Relaxed structures: CdSnO3

In CdSnO3, one Sn atom in 8 was replaced by P or Ru. All runs used one cell of 40 atoms, in which the atoms and the lattice relaxed.

P substituting for Sn in CdSnO3 (R-3), 1 in 8, relaxed in r2SCAN (VASP):
{"group": "R3", "cell": {"a": 10.853, "c": 15.174}, "sites": [["Cd", "3a", 0, 0, 0.1283], ["Cd", "3a", 0, 0, 0.8655], ["Cd", "9b", 0.0064, 0.5057, 0.8695], ["Cd", "9b", 0.0098, 0.5003, 0.1351], ["O", "9b", 0.0119, 0.6514, 0.7461], ["O", "9b", 0.0131, 0.1571, 0.7435], ["O", "9b", 0.0141, 0.204, 0.0802], ["O", "9b", 0.0241, 0.8471, 0.5904], ["O", "9b", 0.0251, 0.348, 0.591], ["O", "9b", 0.1359, 0.1244, 0.2608], ["O", "9b", 0.1384, 0.01, 0.3931], ["O", "9b", 0.1457, 0.6716, 0.5931], ["P", "3a", 0, 0, 0.3348], ["Sn", "3a", 0, 0, 0.6554], ["Sn", "9b", 0.165, 0.8311, 0.6802], ["Sn", "9b", 0.1707, 0.3436, 0.9891]]}

P substituting for Sn in CdSnO3 (R-3), 1 in 8, relaxed in PBEsol (VASP):
{"group": "R3", "cell": {"a": 10.86, "c": 15.099}, "sites": [["Cd", "3a", 0, 0, 0.1268], ["Cd", "3a", 0, 0, 0.8661], ["Cd", "9b", 0.0068, 0.5056, 0.8703], ["Cd", "9b", 0.0102, 0.5007, 0.1346], ["O", "9b", 0.0116, 0.6507, 0.7471], ["O", "9b", 0.0125, 0.1567, 0.7442], ["O", "9b", 0.0142, 0.2035, 0.0809], ["O", "9b", 0.0237, 0.8462, 0.5897], ["O", "9b", 0.0255, 0.3476, 0.5903], ["O", "9b", 0.1357, 0.124, 0.2598], ["O", "9b", 0.1388, 0.0099, 0.3935], ["O", "9b", 0.1461, 0.672, 0.5925], ["P", "3a", 0, 0, 0.3341], ["Sn", "3a", 0, 0, 0.6551], ["Sn", "9b", 0.1647, 0.8309, 0.6807], ["Sn", "9b", 0.1703, 0.3434, 0.989]]}

Ru substituting for Sn in CdSnO3 (R-3), 1 in 8, spin-polarized, relaxed in r2SCAN (VASP):
{"group": "R3", "cell": {"a": 10.954, "c": 15.039}, "sites": [["Cd", "3a", 0, 0, 0.1354], ["Cd", "3a", 0, 0, 0.8655], ["Cd", "9b", 0.0038, 0.5012, 0.1338], ["Cd", "9b", 0.1669, 0.3346, 0.199], ["O", "9b", 0.01, 0.693, 0.0779], ["O", "9b", 0.0112, 0.1949, 0.0778], ["O", "9b", 0.0142, 0.1564, 0.7431], ["O", "9b", 0.0262, 0.849, 0.5902], ["O", "9b", 0.0262, 0.3495, 0.59], ["O", "9b", 0.1503, 0.6762, 0.5908], ["O", "9b", 0.1535, 0.1404, 0.2582], ["O", "9b", 0.1694, 0.0247, 0.4064], ["Ru", "3a", 0, 0, 0.3402], ["Sn", "3a", 0, 0, 0.6542], ["Sn", "9b", 0.1666, 0.3336, 0.6796], ["Sn", "9b", 0.1671, 0.8322, 0.9879]]}

Ru substituting for Sn in CdSnO3 (R-3), 1 in 8, spin-polarized, relaxed in PBEsol (VASP):
{"group": "R3", "cell": {"a": 10.956, "c": 14.968}, "sites": [["Cd", "3a", 0, 0, 0.1339], ["Cd", "3a", 0, 0, 0.8661], ["Cd", "9b", 0.0043, 0.5009, 0.1333], ["Cd", "9b", 0.1669, 0.3339, 0.1998], ["O", "9b", 0.0108, 0.6929, 0.0789], ["O", "9b", 0.0118, 0.1955, 0.0787], ["O", "9b", 0.0136, 0.156, 0.7439], ["O", "9b", 0.0259, 0.8483, 0.5895], ["O", "9b", 0.0261, 0.3486, 0.5894], ["O", "9b", 0.1507, 0.6766, 0.5904], ["O", "9b", 0.1516, 0.1389, 0.2575], ["O", "9b", 0.1671, 0.024, 0.4063], ["Ru", "3a", 0, 0, 0.3398], ["Sn", "3a", 0, 0, 0.6538], ["Sn", "9b", 0.1667, 0.8332, 0.6801], ["Sn", "9b", 0.1674, 0.8321, 0.9876]]}
